Relaxed structures: CdHg3Se4

In CdHg3Se4, one Se atom in 16 was replaced by Cl or Bi. All runs used one cell of 32 atoms, in which the atoms and the lattice relaxed.

CdHg3Se4 (I-42m), relaxed in r2SCAN0:
{"group": "I-42m", "cell": {"a": 6.127, "c": 12.258}, "sites": [["Cd", "2b", 0, 0, 0.5], ["Hg", "2a", 0, 0, 0], ["Hg", "4d", 0, 0.5, 0.25], ["Se", "8i", 0.2491, 0.2491, 0.3754]]}

Cl substituting for Se in CdHg3Se4 (I-42m), 1 in 16, relaxed in r2SCAN:
32
Lattice="6.2348 -6.2348 0.0097 6.2056 6.2056 0 -0.005 6.2107 12.342" pbc="T T T"
Cd 9.328 -3.122 0.046
Se 4.645 -1.58 1.543
Se 1.513 1.548 1.521
Se 7.786 1.561 1.543
Se 4.658 4.692 1.521
Hg 3.306 0.228 2.91
Hg 5.978 2.9 2.91
Hg 6.24 -3.086 3.087
Hg 9.292 -0.035 3.087
Se 10.93 1.482 4.61
Se 7.785 -1.579 4.653
Se 4.646 1.56 4.748
Cl 7.734 4.677 4.661
Cd 6.242 6.169 6.117
Cd 6.253 -0.047 6.152
Hg 3.04 3.166 6.294
Hg 9.604 2.808 6.442
Se 7.714 1.534 7.733
Se 4.705 4.687 7.703
Se 10.877 4.697 7.733
Se 7.724 7.706 7.703
Hg 3.118 6.249 9.236
Hg 6.162 9.293 9.236
Hg 6.186 3.135 9.31
Hg 9.276 6.225 9.31
Se 1.591 4.614 10.741
Se 4.657 1.549 10.837
Se 4.632 7.779 10.839
Se 7.785 4.626 10.855
Hg 0.041 6.164 12.229
Cd 3.095 3.11 12.331
Hg 6.214 6.198 12.33

Cl substituting for Se in CdHg3Se4 (I-42m), 1 in 16, relaxed in PBEsol:
32
Lattice="6.1888 -6.1888 0.0032 6.1615 6.1615 0 -0.0106 6.172 12.1964" pbc="T T T"
Cd 3.081 3.08 0.016
Se 4.606 -1.562 1.518
Se 1.512 1.54 1.495
Se 7.724 1.555 1.518
Se 4.622 4.649 1.495
Hg 3.26 0.204 2.9
Hg 5.958 2.901 2.9
Hg 6.191 -3.071 3.034
Hg 9.232 -0.029 3.034
Se 10.847 1.476 4.545
Se 7.727 -1.565 4.584
Cl 7.67 4.652 4.584
Se 4.611 1.55 4.7
Cd 6.189 6.134 6.047
Cd 6.212 -0.051 6.08
Hg 3.016 3.145 6.205
Hg 9.524 2.799 6.35
Se 7.651 1.536 7.634
Se 4.667 4.648 7.606
Se 10.787 4.672 7.634
Se 7.675 7.656 7.606
Hg 3.087 6.198 9.12
Hg 6.125 9.236 9.12
Hg 6.142 3.113 9.205
Hg 9.21 6.181 9.205
Se 1.563 4.599 10.619
Se 4.618 1.543 10.719
Se 7.717 4.606 10.734
Se 4.602 7.721 10.693
Hg 0.03 6.131 12.111
Cd 3.062 3.099 12.178
Hg 6.156 6.167 12.193

Cl substituting for Se in CdHg3Se4 (I-42m), 1 in 16, relaxed in HSE06:
32
Lattice="6.2174 -6.2174 0.0122 6.2059 6.2059 0 0.0061 6.1997 12.3901" pbc="T T T"
Cd 9.304 -3.098 0.015
Se 1.513 1.57 1.53
Se 4.636 4.693 1.53
Se 4.658 -1.581 1.551
Se 7.786 1.548 1.551
Hg 3.285 0.209 2.897
Hg 5.997 2.92 2.897
Hg 6.225 -3.079 3.13
Hg 9.284 -0.019 3.13
Se 10.902 1.51 4.642
Se 7.777 -1.572 4.678
Se 4.651 1.554 4.715
Cl 7.701 4.711 4.668
Cd 6.237 -0.031 6.177
Cd 6.227 6.185 6.173
Hg 3.076 3.13 6.284
Hg 9.579 2.832 6.487
Se 4.688 4.674 7.735
Se 7.738 7.724 7.735
Se 7.723 1.523 7.773
Se 10.889 4.689 7.773
Hg 6.188 3.128 9.329
Hg 3.12 6.211 9.303
Hg 9.284 6.224 9.329
Hg 6.201 9.292 9.303
Se 1.58 4.626 10.825
Se 4.657 1.549 10.859
Se 7.773 4.638 10.865
Se 4.646 7.766 10.867
Hg 0.024 6.182 12.32
Cd 3.106 3.1 12.383
Hg 6.217 6.195 12.374

Bi substituting for Se in CdHg3Se4 (I-42m), 1 in 16, spin-polarized, relaxed in r2SCAN:
32
Lattice="6.1768 -6.1768 -0.0098 6.1691 6.1691 0 -0.0136 6.1826 12.5562" pbc="T T T"
Cd 9.304 3.034 0.016
Hg 12.255 0.084 0.062
Se 4.703 -1.573 1.499
Se 7.742 1.466 1.499
Se 1.575 1.6 1.511
Se 4.569 4.594 1.511
Hg 3.087 -0.079 3.01
Hg 6.248 3.082 3.01
Hg 6.232 -3.083 3.124
Hg 9.252 -0.063 3.124
Se 4.653 1.516 4.638
Se 7.706 -1.537 4.731
Se 10.799 1.539 4.68
Bi 7.605 4.733 4.831
Hg 3.128 3.041 6.189
Cd 6.151 0.018 6.262
Hg 9.285 3.053 6.347
Cd 5.954 6.385 6.566
Se 7.724 1.46 7.862
Se 4.534 4.614 7.895
Se 10.878 4.614 7.862
Se 7.724 7.804 7.895
Hg 6.182 3.058 9.347
Hg 9.28 6.157 9.347
Hg 3.004 6.104 9.534
Hg 6.234 9.334 9.534
Se 4.607 1.562 10.944
Se 7.714 4.625 10.887
Se 4.608 7.73 10.961
Se 1.522 4.647 11.166
Cd 9.229 3.109 12.445
Hg 6.175 6.163 12.443

Bi substituting for Se in CdHg3Se4 (I-42m), 1 in 16, spin-polarized, relaxed in PBEsol:
32
Lattice="6.1332 -6.1332 -0.0064 6.1254 6.1254 0 -0.0101 6.1355 12.4151" pbc="T T T"
Cd 9.233 3.018 0.021
Hg 12.193 0.058 0.051
Se 4.665 -1.557 1.489
Se 7.683 1.46 1.489
Se 1.557 1.591 1.496
Se 4.534 4.568 1.496
Hg 3.079 -0.041 2.975
Hg 6.166 3.046 2.975
Hg 6.171 -3.065 3.095
Hg 9.191 -0.045 3.095
Se 4.615 1.51 4.601
Se 10.723 1.527 4.635
Se 7.652 -1.527 4.672
Bi 7.569 4.682 4.757
Hg 3.093 3.033 6.136
Cd 6.113 0.013 6.19
Hg 9.226 3.025 6.292
Cd 5.941 6.31 6.466
Se 7.669 1.451 7.778
Se 4.51 4.58 7.806
Se 10.8 4.582 7.778
Se 7.67 7.741 7.806
Hg 6.13 3.031 9.251
Hg 9.219 6.121 9.251
Hg 3 6.073 9.418
Hg 6.178 9.251 9.418
Se 4.581 1.544 10.835
Se 7.662 4.589 10.763
Se 4.582 7.669 10.85
Se 1.52 4.606 11.022
Cd 9.164 3.087 12.312
Hg 6.145 6.106 12.315
